Trigonal Ti2Fe3P2 from first principles

Ti2Fe3P2 was built from Ti2Ru3Sb2 (R3m) by replacing Sb by P, then replacing Ru by Fe.

We optimised the atoms and lattice with plane-wave HSE06 in our DFT code, keeping the symmetry. For comparison we relaxed it with r2SCAN (our DFT code), the hybrid r2SCAN0+SOC (our DFT code) and PBEsol+U (VASP; U = 4 eV on Fe d).

Computing times, on virtual CPUs of a shared AMD EPYC server
Method | k-points | One run
HSE06 (our DFT code) | 7×7×7 | 48 s on 4 CPUs
r2SCAN (our DFT code) | 7×7×7 | 40 s on 1 CPU
PBEsol+U (VASP) | 7×7×7 | not given
r2SCAN-L (VASP) | 7×7×7 | not given
TASK (GPAW) | 7×7×7 | not given
r2SCAN0+SOC (our DFT code) | 4×4×4 | 1.7 min on 6 CPUs
RPA@r2SCAN (VASP) | n/a | not given
One run is the wall time to compute the 7-atom cell from scratch, at fixed geometry with those k-points, plus any analysis of its bands, orbitals and charges, which differs between methods. Semilocal runs correct the energies, forces and stresses of r2SCAN0+SOC (our DFT code) for a coarse k-mesh, and a single run's time leaves them out. The RPA's time for a cell covers about twenty starts of its program, on the primitive cell and several k-meshes, which count as one run.

The properties listed below are for a state with no moment on Fe. The formation energy's elemental references include orthorhombic P. r2SCAN0 is a global hybrid on r2SCAN. r2SCAN0 typically makes a semiconductor's gap 0.7 eV too wide.

data_Ti2Fe3P2
_symmetry_space_group_name_H-M 'R3m'
_symmetry_Int_Tables_number 160
_cell_length_a 3.869
_cell_length_b 3.869
_cell_length_c 18.887
_cell_angle_alpha 90
_cell_angle_beta 90
_cell_angle_gamma 120
loop_
_atom_site_label
_atom_site_fract_x
_atom_site_fract_y
_atom_site_fract_z
Ti1 0 0 0.002
Ti2 0 0 0.4893
Fe1 0 0 0.1249
Fe2 0 0 0.6182
Fe3 0 0 0.8732
P1 0 0 0.2508
P2 0 0 0.743

Property | HSE06 | r2SCAN | r2SCAN0+SOC | PBEsol+U
Band gap (eV) | 1.87 | 1.10 | 2.78 | 1.05
Formation energy (eV/atom) | −0.358 | −0.587 | n/a | n/a
Volume per atom (Å³) | 11.66 | 11.88 | 11.52 | 11.50
Harmonic-mean electron mass (m_e) | n/a | n/a | n/a | 0.677
Harmonic-mean hole mass (m_e) | n/a | 0.60 | n/a | 0.64
Highest TO phonon at Γ (cm⁻¹) | 401 | 380 | n/a | 386

In HSE06 the gap is indirect. PBEsol in our DFT code disagrees on the formation energy, giving −0.843 eV/atom.

At 0 K, HSE06 finds no imaginary vibration at the zone centre. The RPA's numerical error is about 5 meV per atom in a crystal with a clear gap and 15 in one without, or at times three times that, so it doesn't resolve smaller differences. Its formation energies count from magnetic elements whose own energies can be 0.1 to 0.2 eV per atom off. In RPA@r2SCAN (VASP), at the HSE06 geometry, this crystal's formation energy from the elements is −0.612 eV/atom.